Relaxed structures: HfTiZr2O8

Biaxial strain was applied to HfTiZr2O8 in the (001) plane. Positive strain is tensile. Indices refer to the conventional cell of the ordered crystal (P-1). The atoms and the rest of the lattice relaxed, so that the only stress is the imposed one.

HfTiZr2O8 (P-1), relaxed in r2SCAN (VASP):
{"group": "P-1", "cell": {"a": 4.801, "b": 5.73, "c": 5.732, "alpha": 67.38, "beta": 89.95, "gamma": 89.96}, "sites": [["Hf", "1e", 0.5, 0.5, 0], ["O", "2i", 0.1869, 0.8604, 0.3319], ["O", "2i", 0.1922, 0.3318, 0.8599], ["O", "2i", 0.2908, 0.8455, 0.8515], ["O", "2i", 0.3163, 0.3549, 0.3494], ["Ti", "1a", 0, 0, 0], ["Zr", "1f", 0.5, 0, 0.5], ["Zr", "1g", 0, 0.5, 0.5]]}

HfTiZr2O8 (P-1), -3% biaxial strain in the (001) plane, relaxed in r2SCAN (VASP):
{"group": "P-1", "cell": {"a": 4.657, "b": 5.558, "c": 5.834, "alpha": 68.32, "beta": 89.74, "gamma": 89.96}, "sites": [["Hf", "1e", 0.5, 0.5, 0], ["O", "2i", 0.1883, 0.8645, 0.3279], ["O", "2i", 0.1905, 0.3362, 0.8554], ["O", "2i", 0.2897, 0.8498, 0.8481], ["O", "2i", 0.3185, 0.3598, 0.3447], ["Ti", "1a", 0, 0, 0], ["Zr", "1f", 0.5, 0, 0.5], ["Zr", "1g", 0, 0.5, 0.5]]}

HfTiZr2O8 (P-1), -3% biaxial strain in the (001) plane, relaxed in PBEsol (VASP):
{"group": "P-1", "cell": {"a": 4.646, "b": 5.541, "c": 5.821, "alpha": 68.17, "beta": 89.76, "gamma": 89.99}, "sites": [["Hf", "1e", 0.5, 0.5, 0], ["O", "2i", 0.1887, 0.8648, 0.3274], ["O", "2i", 0.1898, 0.3366, 0.8551], ["O", "2i", 0.2897, 0.8507, 0.8475], ["O", "2i", 0.3182, 0.3599, 0.345], ["Ti", "1a", 0, 0, 0], ["Zr", "1f", 0.5, 0, 0.5], ["Zr", "1g", 0, 0.5, 0.5]]}

HfTiZr2O8 (P-1), -1.5% biaxial strain in the (001) plane, relaxed in r2SCAN (VASP):
{"group": "P-1", "cell": {"a": 4.729, "b": 5.644, "c": 5.781, "alpha": 67.86, "beta": 89.85, "gamma": 89.96}, "sites": [["Hf", "1e", 0.5, 0.5, 0], ["O", "2i", 0.1881, 0.8622, 0.3297], ["O", "2i", 0.192, 0.3337, 0.8574], ["O", "2i", 0.2896, 0.8474, 0.8496], ["O", "2i", 0.3167, 0.357, 0.3468], ["Ti", "1a", 0, 0, 0], ["Zr", "1f", 0.5, 0, 0.5], ["Zr", "1g", 0, 0.5, 0.5]]}

HfTiZr2O8 (P-1), -1.5% biaxial strain in the (001) plane, relaxed in PBEsol (VASP):
{"group": "P-1", "cell": {"a": 4.718, "b": 5.627, "c": 5.766, "alpha": 67.73, "beta": 89.88, "gamma": 89.99}, "sites": [["Hf", "1e", 0.5, 0.5, 0], ["O", "2i", 0.1884, 0.8624, 0.3294], ["O", "2i", 0.1914, 0.3339, 0.8573], ["O", "2i", 0.2897, 0.8481, 0.8492], ["O", "2i", 0.3164, 0.3569, 0.3473], ["Ti", "1a", 0, 0, 0], ["Zr", "1f", 0.5, 0, 0.5], ["Zr", "1g", 0, 0.5, 0.5]]}

HfTiZr2O8 (P-1), +1.5% biaxial strain in the (001) plane, relaxed in r2SCAN (VASP):
{"group": "P-1", "cell": {"a": 4.873, "b": 5.687, "c": 5.816, "alpha": 113.15, "beta": 90.04, "gamma": 90.05}, "sites": [["Hf", "1f", 0.5, 0, 0.5], ["O", "2i", 0.1854, 0.3341, 0.1412], ["O", "2i", 0.192, 0.8623, 0.6699], ["O", "2i", 0.2925, 0.8534, 0.1564], ["O", "2i", 0.3162, 0.3521, 0.6471], ["Ti", "1a", 0, 0, 0], ["Zr", "1e", 0.5, 0.5, 0], ["Zr", "1g", 0, 0.5, 0.5]]}

HfTiZr2O8 (P-1), +1.5% biaxial strain in the (001) plane, relaxed in PBEsol (VASP):
{"group": "P-1", "cell": {"a": 4.862, "b": 5.667, "c": 5.798, "alpha": 113.26, "beta": 90.01, "gamma": 90.09}, "sites": [["Hf", "1f", 0.5, 0, 0.5], ["O", "2i", 0.1857, 0.3341, 0.1413], ["O", "2i", 0.1915, 0.8627, 0.6701], ["O", "2i", 0.2926, 0.8532, 0.1559], ["O", "2i", 0.3157, 0.3529, 0.6475], ["Ti", "1a", 0, 0, 0], ["Zr", "1e", 0.5, 0.5, 0], ["Zr", "1g", 0, 0.5, 0.5]]}

HfTiZr2O8 (P-1), +3% biaxial strain in the (001) plane, relaxed in r2SCAN (VASP):
{"group": "P-1", "cell": {"a": 4.945, "b": 5.647, "c": 5.902, "alpha": 113.71, "beta": 90.05, "gamma": 90.14}, "sites": [["Hf", "1f", 0.5, 0, 0.5], ["O", "2i", 0.1839, 0.336, 0.1429], ["O", "2i", 0.1915, 0.8646, 0.6715], ["O", "2i", 0.2944, 0.8551, 0.1584], ["O", "2i", 0.3162, 0.3546, 0.6491], ["Ti", "1a", 0, 0, 0], ["Zr", "1e", 0.5, 0.5, 0], ["Zr", "1g", 0, 0.5, 0.5]]}

HfTiZr2O8 (P-1), +3% biaxial strain in the (001) plane, relaxed in PBEsol (VASP):
{"group": "P-1", "cell": {"a": 4.933, "b": 5.625, "c": 5.884, "alpha": 113.81, "beta": 90.01, "gamma": 90.18}, "sites": [["Hf", "1f", 0.5, 0, 0.5], ["O", "2i", 0.1843, 0.3362, 0.1432], ["O", "2i", 0.1911, 0.8651, 0.672], ["O", "2i", 0.2944, 0.855, 0.1581], ["O", "2i", 0.3156, 0.3556, 0.6497], ["Ti", "1a", 0, 0, 0], ["Zr", "1e", 0.5, 0.5, 0], ["Zr", "1g", 0, 0.5, 0.5]]}

HfTiZr2O8 (P-1), +3% biaxial strain in the (001) plane, other dimensions held, relaxed in r2SCAN (VASP):
{"group": "P-1", "cell": {"a": 4.945, "b": 5.758, "c": 5.902, "alpha": 66.77, "beta": 89.96, "gamma": 89.95}, "sites": [["Hf", "1f", 0.5, 0, 0.5], ["O", "2i", 0.1848, 0.3327, 0.8579], ["O", "2i", 0.1915, 0.8609, 0.3299], ["O", "2i", 0.2947, 0.8521, 0.8423], ["O", "2i", 0.3155, 0.3508, 0.3515], ["Ti", "1a", 0, 0, 0], ["Zr", "1e", 0.5, 0.5, 0], ["Zr", "1g", 0, 0.5, 0.5]]}

HfTiZr2O8 (P-1), +3% biaxial strain in the (001) plane, other dimensions held, relaxed in PBEsol (VASP):
{"group": "P-1", "cell": {"a": 4.933, "b": 5.74, "c": 5.884, "alpha": 66.65, "beta": 89.99, "gamma": 89.98}, "sites": [["Hf", "1f", 0.5, 0, 0.5], ["O", "2i", 0.1851, 0.3326, 0.8577], ["O", "2i", 0.191, 0.8612, 0.3296], ["O", "2i", 0.2949, 0.8519, 0.8427], ["O", "2i", 0.3149, 0.3516, 0.3511], ["Ti", "1a", 0, 0, 0], ["Zr", "1e", 0.5, 0.5, 0], ["Zr", "1g", 0, 0.5, 0.5]]}
